Relaxed structures: Ba2CuO2F2

One point defect at a time was put into Ba2CuO2F2: Cu vacancy; Ba-on-Cu antisite; Ba vacancy. The perfect cell has 35 atoms. Its lattice was held, and the atoms relaxed.

A neutral Cu vacancy in Ba2CuO2F2 (I4/mmm), 35-atom cell, relaxed in r2SCAN:
{"group": "I4/m", "cell": {"a": 8.742, "c": 14.638}, "sites": [["Ba", "4e", 0, 0, 0.367], ["Ba", "16i", 0.0964, 0.708, 0.1266], ["Cu", "8h", 0.0932, 0.704, 0.5], ["F", "4e", 0, 0, 0.1827], ["F", "16i", 0.0946, 0.7045, 0.3152], ["O", "4c", 0, 0.5, 0], ["O", "8h", 0.1014, 0.1973, 0.5], ["O", "8h", 0.11, 0.2215, 0]]}

A neutral Cu vacancy in Ba2CuO2F2 (I4/mmm), 35-atom cell, relaxed in PBEsol:
{"group": "I4/m", "cell": {"a": 8.677, "c": 14.505}, "sites": [["Ba", "4e", 0, 0, 0.367], ["Ba", "16i", 0.0967, 0.7079, 0.1267], ["Cu", "8h", 0.0934, 0.7036, 0.5], ["F", "4e", 0, 0, 0.1824], ["F", "16i", 0.0946, 0.7049, 0.3148], ["O", "4c", 0, 0.5, 0], ["O", "8h", 0.102, 0.1977, 0.5], ["O", "8h", 0.1087, 0.2201, 0]]}

A neutral Ba-on-Cu antisite in Ba2CuO2F2 (I4/mmm), 35-atom cell, relaxed in r2SCAN:
{"group": "I4", "cell": {"a": 8.742, "c": 14.638}, "sites": [["Ba", "2a", 0, 0, 0.3683], ["Ba", "2a", 0, 0, 0.6226], ["Ba", "2a", 0, 0, 0.9643], ["Ba", "8c", 0.1035, 0.6951, 0.13], ["Ba", "8c", 0.1096, 0.6821, 0.8703], ["Cu", "8c", 0.0914, 0.7038, 0.5021], ["F", "2a", 0, 0, 0.1788], ["F", "2a", 0, 0, 0.7958], ["F", "8c", 0.0972, 0.6971, 0.6908], ["F", "8c", 0.1011, 0.6996, 0.3146], ["O", "4b", 0, 0.5, 0.4982], ["O", "8c", 0.097, 0.1978, 0.4946], ["O", "8c", 0.1111, 0.2245, 0.0137]]}

A neutral Ba-on-Cu antisite in Ba2CuO2F2 (I4/mmm), 35-atom cell, relaxed in PBEsol:
{"group": "I4", "cell": {"a": 8.677, "c": 14.505}, "sites": [["Ba", "2a", 0, 0, 0.3682], ["Ba", "2a", 0, 0, 0.6221], ["Ba", "2a", 0, 0, 0.9621], ["Ba", "8c", 0.1037, 0.6955, 0.1301], ["Ba", "8c", 0.1096, 0.6818, 0.8704], ["Cu", "8c", 0.0917, 0.7036, 0.5025], ["F", "2a", 0, 0, 0.1792], ["F", "2a", 0, 0, 0.7943], ["F", "8c", 0.0973, 0.696, 0.691], ["F", "8c", 0.1004, 0.6997, 0.3146], ["O", "4b", 0, 0.5, 0.4988], ["O", "8c", 0.0976, 0.1977, 0.4946], ["O", "8c", 0.11, 0.2235, 0.0135]]}

A neutral Ba vacancy in Ba2CuO2F2 (I4/mmm), 35-atom cell, relaxed in r2SCAN:
{"group": "I4", "cell": {"a": 8.742, "c": 14.638}, "sites": [["Ba", "2a", 0, 0, 0.57], ["Ba", "8c", 0.0957, 0.7022, 0.067], ["Ba", "8c", 0.1162, 0.6953, 0.3324], ["Cu", "2a", 0, 0, 0.2035], ["Cu", "8c", 0.0981, 0.7045, 0.7008], ["F", "2a", 0, 0, 0.0354], ["F", "2a", 0, 0, 0.3813], ["F", "8c", 0.1071, 0.6987, 0.5193], ["F", "8c", 0.1091, 0.6662, 0.8847], ["O", "4b", 0, 0.5, 0.199], ["O", "8c", 0.0979, 0.2032, 0.2023], ["O", "8c", 0.104, 0.2067, 0.6893]]}

A neutral Ba vacancy in Ba2CuO2F2 (I4/mmm), 35-atom cell, relaxed in PBEsol:
{"group": "I4", "cell": {"a": 8.677, "c": 14.505}, "sites": [["Ba", "2a", 0, 0, 0.5697], ["Ba", "8c", 0.095, 0.7025, 0.0669], ["Ba", "8c", 0.1151, 0.6956, 0.3324], ["Cu", "2a", 0, 0, 0.2036], ["Cu", "8c", 0.0978, 0.7054, 0.7017], ["F", "2a", 0, 0, 0.0349], ["F", "2a", 0, 0, 0.3824], ["F", "8c", 0.1082, 0.6989, 0.5186], ["F", "8c", 0.109, 0.6663, 0.8848], ["O", "4b", 0, 0.5, 0.199], ["O", "8c", 0.0972, 0.2038, 0.2026], ["O", "8c", 0.1047, 0.2082, 0.6888]]}
